Relaxed structures: W2SnS6

In W2SnS6, one S atom in 24 (site 3 of 6) was replaced by As or Se. All runs used one cell of 36 atoms, in which the atoms and the lattice relaxed.

As substituting for S (site 3 of 6) in W2SnS6 (P3m1), 1 in 24, relaxed in PBE+D3(BJ) (VASP):
{"group": "P3m1", "cell": {"a": 6.608, "c": 17.763}, "sites": [["As", "1a", 0, 0, 0.9039], ["S", "1a", 0, 0, 0.0835], ["S", "1b", "1/3", "2/3", 0.2441], ["S", "1b", "1/3", "2/3", 0.4154], ["S", "1c", "2/3", "1/3", 0.5773], ["S", "1c", "2/3", "1/3", 0.7632], ["S", "3d", 0.0003, 0.5002, 0.9151], ["S", "3d", 0.1642, 0.3285, 0.575], ["S", "3d", 0.1688, 0.3377, 0.7623], ["S", "3d", 0.3331, 0.1665, 0.2441], ["S", "3d", 0.3336, 0.1668, 0.4154], ["S", "3d", 0.5013, 0.0025, 0.0856], ["Sn", "1b", "1/3", "2/3", 0.6655], ["Sn", "3d", 0.3325, 0.1663, 0.6702], ["W", "1a", 0, 0, 0.3299], ["W", "1c", "2/3", "1/3", 0], ["W", "3d", 0.1681, 0.3362, 0.0001], ["W", "3d", 0.5, 0.0001, 0.3297]]}

Se substituting for S (site 3 of 6) in W2SnS6 (P3m1), 1 in 24, relaxed in PBE+D3(BJ) (VASP):
{"group": "P3m1", "cell": {"a": 6.597, "c": 18.037}, "sites": [["S", "1a", 0, 0, 0.0863], ["S", "1b", "1/3", "2/3", 0.2455], ["S", "1b", "1/3", "2/3", 0.4146], ["S", "1c", "2/3", "1/3", 0.5751], ["S", "1c", "2/3", "1/3", 0.759], ["S", "3d", 0, 0.5, 0.9189], ["S", "3d", 0.1646, 0.3291, 0.5729], ["S", "3d", 0.1692, 0.3384, 0.7566], ["S", "3d", 0.3331, 0.1666, 0.2455], ["S", "3d", 0.3336, 0.1668, 0.4145], ["S", "3d", 0.5003, 0.0006, 0.0883], ["Se", "1a", 0, 0, 0.9098], ["Sn", "1b", "1/3", "2/3", 0.6615], ["Sn", "3d", 0.3335, 0.1668, 0.6665], ["W", "1a", 0, 0, 0.3301], ["W", "1c", "2/3", "1/3", 0.0035], ["W", "3d", 0, 0.5, 0.33], ["W", "3d", 0.1685, 0.3369, 0.0036]]}
